Crystal record: NbMoSe3Te (Imm2)

The starting structure is that of MoSe2 (P6_3/mmc), with 1/2 of the Mo replaced by Nb and 1/4 of the Se replaced by Te in one ordered arrangement.

VASP relaxed the cell in r2SCAN+D3(BJ), with PBE PAW potentials (Se, Nb_sv, Mo_sv, Te), a 500 eV cutoff, Gaussian smearing of 0.1 eV. A copy was also relaxed with rev-vdW-DF2 (VASP).

Computing times, on virtual CPUs of a shared Intel Xeon server
Method | k-points | One run
r2SCAN+D3(BJ) (VASP) | 9×9×9 | not given
rev-vdW-DF2 (VASP) | 9×9×9 | not given
TASK (VASP) | 9×9×9 | not given
HSE06+D3(BJ) (VASP) | 5×5×5 | not given
PBEsol+DMFT (w2dynamics) | 10×10×10 | 39 min on 16 CPUs
One run is the wall time to compute the 12-atom cell from scratch, at fixed geometry with those k-points, plus any analysis of its bands, orbitals and charges, which differs between methods. DMFT's k-points and times are for primitive cells, which can have fewer atoms, and one run covers its bands and all the iterations of its loop.

The density of states is a broadened average over interpolated bands, and can be 20% or more from the value at the Fermi level itself.

The crystal is orthorhombic (Imm2). Its primitive cell in POSCAR format:
NbMoSe3Te
1.0
-3.438 0 0
0 0 -5.9516
1.719 -13.2289 -2.9758
Se Nb Mo Te
6 2 2 2
Direct
0.8099 0.5199 0.6198
0.0617 0.6074 0.1235
0.9383 0.7308 0.8765
0.5642 0.1089 0.1285
0.1901 0.1396 0.3802
0.4358 0.2374 0.8715
0.5 0.8483 0
0 0.328 0
0.2501 0.4119 0.5003
0.7499 0.9122 0.4997
0.6799 0.648 0.3598
0.3201 0.0078 0.6402

Property | Method and value
Formation energy (eV/atom) | r2SCAN+D3(BJ) gives −0.753, rev-vdW-DF2 gives −0.668
Volume per atom (Å³) | r2SCAN+D3(BJ) gives 22.56, rev-vdW-DF2 gives 22.42
Density of states within 0.4 eV of E_F (states/eV per atom) | r2SCAN+D3(BJ) gives 0.47, rev-vdW-DF2 gives 0.52

It has no band gap in r2SCAN+D3(BJ). Dynamical mean-field theory (PBEsol+DMFT in w2dynamics; U = 3.2 eV and J = 0.53 eV on Mo d; U = 3 eV and J = 0.48 eV on Nb d; a static U of 3 eV on Se p and 2 eV on Te p) describes the paramagnet at 600 K. Such results depend on U and J, and some true Mott insulators stay metals. The paramagnet is a Fermi liquid. It has a mass enhancement of 1.1 and no large unscreened d moment.